Relaxed structures: PbMgSSe

In PbMgSSe, one Pb atom in 7 was replaced by Ga or Au. All runs used one cell of 28 atoms, in which the atoms and the lattice relaxed.

Ga substituting for Pb in PbMgSSe (R3m), 1 in 7, relaxed in PBEsol (VASP):
{"group": "R3", "cell": {"a": 10.463, "c": 19.901}, "sites": [["Ga", "3a", 0, 0, 0.9358], ["Mg", "3a", 0, 0, 0.4326], ["Mg", "9b", 0.0442, 0.806, 0.1009], ["Mg", "9b", 0.1442, 0.4316, 0.4339], ["Pb", "9b", 0.0506, 0.8084, 0.5921], ["Pb", "9b", 0.1426, 0.425, 0.9263], ["S", "3a", 0, 0, 0.1661], ["S", "9b", 0.0479, 0.8139, 0.8328], ["S", "9b", 0.1426, 0.4269, 0.1642], ["Se", "3a", 0, 0, 0.6876], ["Se", "9b", 0.0504, 0.8102, 0.3558], ["Se", "9b", 0.1508, 0.4382, 0.6866]]}

Au substituting for Pb in PbMgSSe (R3m), 1 in 7, relaxed in PBEsol (VASP):
{"group": "R3", "cell": {"a": 10.492, "c": 20.25}, "sites": [["Au", "3a", 0, 0, 0.0182], ["Mg", "3a", 0, 0, 0.4291], ["Mg", "9b", 0.0513, 0.8014, 0.0993], ["Mg", "9b", 0.1503, 0.4361, 0.4359], ["Pb", "9b", 0.0459, 0.8064, 0.5895], ["Pb", "9b", 0.1469, 0.426, 0.9215], ["S", "3a", 0, 0, 0.1578], ["S", "9b", 0.0483, 0.8023, 0.8296], ["S", "9b", 0.1391, 0.431, 0.1603], ["Se", "3a", 0, 0, 0.6884], ["Se", "9b", 0.0461, 0.8085, 0.3513], ["Se", "9b", 0.1226, 0.4051, 0.6814]]}
